Relaxed structures: TiPt4Se8Te2

One point defect at a time was put into TiPt4Se8Te2: Te vacancy (site 1 of 2); Se-on-Pt antisite (site 3 of 4); Cu interstitial. The perfect cell has 45 atoms. Its lattice was held, and the atoms relaxed.

TiPt4Se8Te2 (P3m1), spin-polarized, relaxed in r2SCAN+D3(BJ):
{"group": "P3m1", "cell": {"a": 3.763, "c": 27.272}, "sites": [["Pt", "1a", 0, 0, 0.0051], ["Pt", "1a", 0, 0, 0.2088], ["Pt", "1a", 0, 0, 0.3948], ["Pt", "1a", 0, 0, 0.7979], ["Se", "1b", "1/3", "2/3", 0.3483], ["Se", "1b", "1/3", "2/3", 0.5444], ["Se", "1b", "1/3", "2/3", 0.7507], ["Se", "1c", "2/3", "1/3", 0.0538], ["Se", "1c", "2/3", "1/3", 0.2573], ["Se", "1c", "2/3", "1/3", 0.4419], ["Se", "1c", "2/3", "1/3", 0.6492], ["Se", "1c", "2/3", "1/3", 0.8446], ["Te", "1b", "1/3", "2/3", 0.1552], ["Te", "1b", "1/3", "2/3", 0.9512], ["Ti", "1a", 0, 0, 0.5967]]}

A neutral Te vacancy (site 1 of 2) in TiPt4Se8Te2 (P3m1), 45-atom cell, spin-polarized, relaxed in r2SCAN+D3(BJ):
{"group": "P31m", "cell": {"a": 6.518, "c": 27.272}, "sites": [["Pt", "3c", 0, 0.3228, 0.2081], ["Pt", "3c", 0, 0.3334, 0.799], ["Pt", "3c", 0, 0.3339, 0.3929], ["Pt", "3c", 0, 0.335, 0.0088], ["Se", "1a", 0, 0, 0.3451], ["Se", "1a", 0, 0, 0.5432], ["Se", "1a", 0, 0, 0.7519], ["Se", "2b", "1/3", "2/3", 0.3466], ["Se", "2b", "1/3", "2/3", 0.5435], ["Se", "2b", "1/3", "2/3", 0.7518], ["Se", "3c", 0, 0.6666, 0.4398], ["Se", "3c", 0, 0.6667, 0.8458], ["Se", "3c", 0, 0.6669, 0.6484], ["Se", "3c", 0, 0.6695, 0.0579], ["Se", "3c", 0, 0.6699, 0.2532], ["Te", "1a", 0, 0, 0.956], ["Te", "2b", "1/3", "2/3", 0.1547], ["Te", "2b", "1/3", "2/3", 0.9548], ["Ti", "3c", 0, 0.3339, 0.5959]]}

A neutral Te vacancy (site 1 of 2) in TiPt4Se8Te2 (P3m1), 45-atom cell, spin-polarized, relaxed in rVV10:
{"group": "P31m", "cell": {"a": 6.672, "c": 27.002}, "sites": [["Pt", "3c", 0, 0.3231, 0.2069], ["Pt", "3c", 0, 0.3334, 0.7996], ["Pt", "3c", 0, 0.3341, 0.3951], ["Pt", "3c", 0, 0.3354, 0.0053], ["Se", "1a", 0, 0, 0.3457], ["Se", "1a", 0, 0, 0.5439], ["Se", "1a", 0, 0, 0.7511], ["Se", "2b", "1/3", "2/3", 0.3473], ["Se", "2b", "1/3", "2/3", 0.5442], ["Se", "2b", "1/3", "2/3", 0.751], ["Se", "3c", 0, 0.6665, 0.8477], ["Se", "3c", 0, 0.667, 0.6508], ["Se", "3c", 0, 0.6673, 0.4433], ["Se", "3c", 0, 0.6692, 0.0559], ["Se", "3c", 0, 0.6729, 0.2535], ["Te", "1a", 0, 0, 0.9513], ["Te", "2b", "1/3", "2/3", 0.1521], ["Te", "2b", "1/3", "2/3", 0.9499], ["Ti", "3c", 0, 0.3345, 0.5973]]}

A neutral Se-on-Pt antisite (site 3 of 4) in TiPt4Se8Te2 (P3m1), 45-atom cell, spin-polarized, relaxed in r2SCAN+D3(BJ):
{"group": "P31m", "cell": {"a": 6.518, "c": 27.272}, "sites": [["Pt", "1a", 0, 0, 0.0044], ["Pt", "1a", 0, 0, 0.2051], ["Pt", "1a", 0, 0, 0.7997], ["Pt", "2b", "1/3", "2/3", 0.0043], ["Pt", "2b", "1/3", "2/3", 0.205], ["Pt", "2b", "1/3", "2/3", 0.3941], ["Pt", "2b", "1/3", "2/3", 0.7996], ["Se", "1a", 0, 0, 0.3953], ["Se", "3c", 0, 0.333, 0.6523], ["Se", "3c", 0, 0.3335, 0.8463], ["Se", "3c", 0, 0.3336, 0.0529], ["Se", "3c", 0, 0.3339, 0.2539], ["Se", "3c", 0, 0.3522, 0.4449], ["Se", "3c", 0, 0.6523, 0.3442], ["Se", "3c", 0, 0.6665, 0.5475], ["Se", "3c", 0, 0.6667, 0.7525], ["Te", "3c", 0, 0.6669, 0.9505], ["Te", "3c", 0, 0.6673, 0.1517], ["Ti", "1a", 0, 0, 0.5991], ["Ti", "2b", "1/3", "2/3", 0.6002]]}

A neutral Se-on-Pt antisite (site 3 of 4) in TiPt4Se8Te2 (P3m1), 45-atom cell, spin-polarized, relaxed in rVV10:
{"group": "P31m", "cell": {"a": 6.672, "c": 27.002}, "sites": [["Pt", "1a", 0, 0, 0.003], ["Pt", "1a", 0, 0, 0.2046], ["Pt", "1a", 0, 0, 0.7998], ["Pt", "2b", "1/3", "2/3", 0.0029], ["Pt", "2b", "1/3", "2/3", 0.2045], ["Pt", "2b", "1/3", "2/3", 0.3956], ["Pt", "2b", "1/3", "2/3", 0.7998], ["Se", "1a", 0, 0, 0.3967], ["Se", "3c", 0, 0.3328, 0.6535], ["Se", "3c", 0, 0.3336, 0.8477], ["Se", "3c", 0, 0.3336, 0.0529], ["Se", "3c", 0, 0.3339, 0.255], ["Se", "3c", 0, 0.352, 0.4476], ["Se", "3c", 0, 0.6505, 0.344], ["Se", "3c", 0, 0.666, 0.5471], ["Se", "3c", 0, 0.6667, 0.7513], ["Te", "3c", 0, 0.6669, 0.9477], ["Te", "3c", 0, 0.6674, 0.1498], ["Ti", "1a", 0, 0, 0.5987], ["Ti", "2b", "1/3", "2/3", 0.6009]]}

A neutral Cu interstitial in TiPt4Se8Te2 (P3m1), 45-atom cell, spin-polarized, relaxed in r2SCAN+D3(BJ):
{"group": "P31m", "cell": {"a": 6.518, "c": 27.272}, "sites": [["Cu", "1a", 0, 0, 0.6949], ["Pt", "1a", 0, 0, 0.0088], ["Pt", "1a", 0, 0, 0.2102], ["Pt", "1a", 0, 0, 0.3955], ["Pt", "1a", 0, 0, 0.8029], ["Pt", "2b", "1/3", "2/3", 0.0088], ["Pt", "2b", "1/3", "2/3", 0.2102], ["Pt", "2b", "1/3", "2/3", 0.3954], ["Pt", "2b", "1/3", "2/3", 0.8026], ["Se", "3c", 0, 0.3334, 0.2587], ["Se", "3c", 0, 0.3334, 0.0574], ["Se", "3c", 0, 0.3335, 0.4425], ["Se", "3c", 0, 0.3339, 0.8496], ["Se", "3c", 0, 0.3381, 0.6515], ["Se", "3c", 0, 0.6653, 0.755], ["Se", "3c", 0, 0.6661, 0.5454], ["Se", "3c", 0, 0.6668, 0.349], ["Te", "3c", 0, 0.6667, 0.1567], ["Te", "3c", 0, 0.6667, 0.9548], ["Ti", "1a", 0, 0, 0.5942], ["Ti", "2b", "1/3", "2/3", 0.5979]]}

A neutral Cu interstitial in TiPt4Se8Te2 (P3m1), 45-atom cell, spin-polarized, relaxed in rVV10:
{"group": "P31m", "cell": {"a": 6.672, "c": 27.002}, "sites": [["Cu", "1a", 0, 0, 0.6945], ["Pt", "1a", 0, 0, 0.0077], ["Pt", "1a", 0, 0, 0.2088], ["Pt", "1a", 0, 0, 0.3963], ["Pt", "1a", 0, 0, 0.8046], ["Pt", "2b", "1/3", "2/3", 0.0078], ["Pt", "2b", "1/3", "2/3", 0.2088], ["Pt", "2b", "1/3", "2/3", 0.3962], ["Pt", "2b", "1/3", "2/3", 0.8047], ["Se", "3c", 0, 0.333, 0.8528], ["Se", "3c", 0, 0.3333, 0.0577], ["Se", "3c", 0, 0.3334, 0.2588], ["Se", "3c", 0, 0.3337, 0.4445], ["Se", "3c", 0, 0.3427, 0.6524], ["Se", "3c", 0, 0.6635, 0.7555], ["Se", "3c", 0, 0.6669, 0.3484], ["Se", "3c", 0, 0.6671, 0.5445], ["Te", "3c", 0, 0.6665, 0.9523], ["Te", "3c", 0, 0.6667, 0.1539], ["Ti", "1a", 0, 0, 0.5929], ["Ti", "2b", "1/3", "2/3", 0.5983]]}
